Relaxed structures: Pb8S4SeTe3

One point defect at a time was put into Pb8S4SeTe3: Pb-on-S antisite (site 1 of 2); Se-on-Pb antisite (site 1 of 4); Pb vacancy (site 3 of 4). The perfect cell has 32 atoms. Its lattice was held, and the atoms relaxed.

Pb8S4SeTe3 (P-1), relaxed in r2SCAN:
{"group": "P-1", "cell": {"a": 4.391, "b": 7.591, "c": 15.221, "alpha": 99.6, "beta": 90.01, "gamma": 106.79}, "sites": [["Pb", "2i", 0.1301, 0.2603, 0.9441], ["Pb", "2i", 0.1382, 0.276, 0.4381], ["Pb", "2i", 0.3612, 0.7228, 0.3083], ["Pb", "2i", 0.3637, 0.7278, 0.8175], ["S", "2i", 0.2515, 0.5029, 0.6305], ["S", "2i", 0.2546, 0.5092, 0.121], ["Se", "1d", 0.5, 0, 0], ["Te", "1f", 0.5, 0, 0.5], ["Te", "2i", 0.0032, 0.0063, 0.2496]]}

Pb8S4SeTe3 (P-1), relaxed in PBEsol:
{"group": "P-1", "cell": {"a": 4.33, "b": 7.494, "c": 15.012, "alpha": 99.57, "beta": 90.02, "gamma": 106.74}, "sites": [["Pb", "2i", 0.13, 0.26, 0.9437], ["Pb", "2i", 0.1393, 0.2782, 0.4392], ["Pb", "2i", 0.3614, 0.7232, 0.3083], ["Pb", "2i", 0.3627, 0.7259, 0.8177], ["S", "2i", 0.2516, 0.5029, 0.6302], ["S", "2i", 0.2551, 0.5102, 0.1213], ["Se", "1d", 0.5, 0, 0], ["Te", "1f", 0.5, 0, 0.5], ["Te", "2i", 0.0033, 0.0065, 0.25]]}

A neutral Pb-on-S antisite (site 1 of 2) in Pb8S4SeTe3 (P-1), 32-atom cell, relaxed in r2SCAN:
32
Lattice="-7.2674 2.1964 0.0028 -0.0013 8.7812 0.0009 -4.6209 -2.1961 -14.9871" pbc="T T T"
Se -4.653 4.404 -14.938
Pb -6.679 2.097 -14.148
Pb -6.652 6.381 -14.019
S -8.576 0.057 -13.101
S -8.576 4.428 -13.083
Pb -10.407 6.561 -12.277
Pb -10.389 2.171 -12.191
Te -5.278 2.234 -11.238
Te -5.266 6.619 -11.215
Pb -7.455 0.001 -10.394
Pb -7.451 4.357 -10.333
S -9.272 2.225 -9.5
S -9.254 6.617 -9.379
Pb -3.735 2.222 -8.466
Pb -3.733 6.56 -8.386
Te -5.936 0.013 -7.563
Te -5.906 4.406 -7.491
Pb -8.06 6.594 -6.588
Pb -8.05 2.192 -6.539
S -2.575 2.225 -5.635
S -2.606 6.602 -5.606
Pb -4.331 8.845 -4.848
Pb -4.449 4.384 -4.602
Te -6.637 2.191 -3.745
Te -6.506 6.621 -3.715
Pb -1.377 2.265 -2.871
Pb -1.535 6.533 -2.726
S -3.391 4.415 -1.8
Pb -3.476 8.845 -1.832
Pb -5.24 6.354 -0.76
Pb -5.335 2.246 -0.729
Se -0.18 2.252 -0.02

A neutral Pb-on-S antisite (site 1 of 2) in Pb8S4SeTe3 (P-1), 32-atom cell, relaxed in PBEsol:
32
Lattice="-7.1772 2.168 0.0002 -0.0036 8.6601 0.0007 -4.5678 -2.1643 -14.7842" pbc="T T T"
Se -4.732 0.017 -14.754
Se -4.592 4.325 -14.76
Pb -6.598 2.14 -13.944
Pb -6.572 6.387 -13.843
S -8.452 0.025 -12.938
S -8.453 4.326 -12.921
Pb -10.27 6.487 -12.114
Pb -10.263 2.159 -12.046
Te -5.203 2.185 -11.077
Te -5.198 6.502 -11.054
Pb -7.374 0.008 -10.265
Pb -7.367 4.312 -10.196
S -9.15 2.169 -9.338
S -9.14 6.511 -9.28
Pb -3.684 2.194 -8.329
Pb -3.683 6.48 -8.267
Te -5.869 0.007 -7.477
Te -5.838 4.327 -7.395
Pb -7.982 2.174 -6.475
Pb -7.976 6.507 -6.495
S -2.553 2.206 -5.534
S -2.571 6.487 -5.53
Pb -4.324 8.726 -4.782
Pb -4.381 4.329 -4.549
Te -6.551 2.149 -3.695
Te -6.443 6.537 -3.672
Pb -1.412 2.247 -2.796
Pb -1.493 6.45 -2.699
S -3.328 4.323 -1.791
Pb -3.461 8.697 -1.812
Pb -5.264 2.272 -0.748
Pb -5.191 6.295 -0.743

A neutral Se-on-Pb antisite (site 1 of 4) in Pb8S4SeTe3 (P-1), 32-atom cell, relaxed in r2SCAN:
32
Lattice="-7.2674 2.1964 0.0028 -0.0013 8.7812 0.0009 -4.6209 -2.1961 -14.9871" pbc="T T T"
Se -4.625 4.489 -14.952
Se -11.853 2.312 -14.938
Pb -6.662 2.226 -14.183
Pb -6.675 6.586 -14.153
S -8.476 0.06 -13.063
S -8.464 4.471 -13.137
Pb -10.452 2.196 -12.283
Pb -10.475 6.596 -12.315
Te -5.203 2.2 -11.183
Te -5.188 6.616 -11.17
Pb -7.514 0 -10.488
Pb -7.442 4.359 -10.375
S -9.144 2.169 -9.379
S -9.168 6.569 -9.387
Pb -3.685 2.184 -8.429
Pb -3.723 6.487 -8.382
Te -5.827 4.28 -7.485
Te -5.805 8.743 -7.31
Pb -8.132 6.43 -6.608
Pb -8.199 2.127 -6.525
S -2.396 6.327 -5.633
S -2.59 2.222 -5.546
Se -4.925 8.52 -4.897
Pb -4.416 4.33 -4.697
Te -6.476 6.787 -3.777
Te -6.779 2.408 -3.63
Pb -1.605 6.655 -2.885
Pb -1.707 2.103 -2.787
S -3.393 4.574 -1.712
S -3.358 8.918 -1.736
Pb -5.315 2.19 -0.905
Pb -5.182 6.565 -0.772

A neutral Se-on-Pb antisite (site 1 of 4) in Pb8S4SeTe3 (P-1), 32-atom cell, relaxed in PBEsol:
32
Lattice="-7.1772 2.168 0.0002 -0.0036 8.6601 0.0007 -4.5678 -2.1643 -14.7842" pbc="T T T"
Se -4.562 0.1 -14.761
Se -4.578 4.405 -14.778
Pb -6.58 2.21 -13.981
Pb -6.592 6.512 -13.966
S -8.371 4.401 -12.962
S -8.371 0.037 -12.905
Pb -10.285 2.172 -12.096
Pb -10.314 6.501 -12.133
Te -5.149 2.158 -11.048
Te -5.144 6.514 -11.042
Pb -7.402 -0.009 -10.317
Pb -7.344 4.304 -10.221
S -9.074 2.126 -9.286
S -9.06 6.479 -9.285
Pb -3.651 2.134 -8.301
Pb -3.677 6.402 -8.246
Te -5.787 4.214 -7.391
Te -5.734 8.615 -7.194
Pb -8.046 6.334 -6.51
Pb -8.107 2.105 -6.429
S -2.412 6.248 -5.563
S -2.63 2.12 -5.463
Se -4.748 8.501 -4.785
Pb -4.371 4.297 -4.596
Te -6.363 6.739 -3.743
Te -6.687 2.345 -3.609
Pb -1.583 6.579 -2.807
Pb -1.653 2.105 -2.736
S -3.356 8.792 -1.782
S -3.376 4.473 -1.721
Pb -5.222 2.2 -0.884
Pb -5.142 6.508 -0.777

A neutral Pb vacancy (site 3 of 4) in Pb8S4SeTe3 (P-1), 32-atom cell, relaxed in r2SCAN:
31
Lattice="-7.2674 2.1964 0.0028 -0.0013 8.7812 0.0009 -4.6209 -2.1961 -14.9871" pbc="T T T"
Se -4.618 4.37 -14.89
Pb -6.64 2.175 -14.171
Pb -6.545 6.628 -14.039
S -8.558 0.014 -13.195
S -8.566 4.385 -13.11
Pb -10.305 2.228 -12.183
Pb -10.405 6.585 -12.222
Te -5.281 2.15 -11.276
Te -5.226 6.658 -11.212
Pb -7.463 -0.029 -10.322
Pb -7.361 4.462 -10.312
S -9.148 2.427 -9.608
S -9.176 6.393 -9.469
Pb -3.74 2.187 -8.436
Te -6.004 4.401 -7.478
Te -5.987 8.73 -7.532
Pb -7.993 2.144 -6.674
Pb -8.145 6.612 -6.62
S -2.737 2.245 -5.562
S -2.671 6.518 -5.32
Pb -4.389 8.748 -4.657
Pb -4.409 4.4 -4.635
Te -6.73 2.169 -3.765
Te -6.707 6.591 -3.72
Pb -1.501 6.582 -2.763
Pb -1.454 2.181 -2.749
S -3.465 4.365 -1.815
S -3.494 8.787 -1.844
Pb -5.196 2.16 -0.868
Pb -5.198 6.643 -0.847
Se -0.094 2.206 -0.039

A neutral Pb vacancy (site 3 of 4) in Pb8S4SeTe3 (P-1), 32-atom cell, relaxed in PBEsol:
31
Lattice="-7.1772 2.168 0.0002 -0.0036 8.6601 0.0007 -4.5678 -2.1643 -14.7842" pbc="T T T"
Se -4.551 4.319 -14.721
Pb -6.595 2.166 -13.96
Pb -6.513 6.518 -13.83
S -8.416 0.011 -13.01
S -8.416 4.33 -12.977
Pb -10.241 2.17 -12.03
Pb -10.317 6.509 -12.035
Te -5.199 2.12 -11.108
Te -5.149 6.556 -11.029
Pb -7.428 -0.028 -10.193
Pb -7.331 4.382 -10.194
S -9.069 2.328 -9.413
S -9.107 6.36 -9.333
Pb -3.738 2.159 -8.296
Te -5.904 4.362 -7.387
Te -5.889 8.59 -7.437
Pb -7.92 2.119 -6.619
Pb -8.078 6.529 -6.535
S -2.658 2.192 -5.485
S -2.6 6.456 -5.302
Pb -4.378 4.357 -4.591
Pb -4.345 8.633 -4.598
Te -6.597 2.145 -3.721
Te -6.595 6.511 -3.698
Pb -1.457 2.151 -2.705
Pb -1.498 6.507 -2.708
S -3.38 4.304 -1.795
S -3.381 8.683 -1.825
Pb -5.159 2.139 -0.858
Pb -5.157 6.531 -0.827
Se -0.016 2.18 -0.028
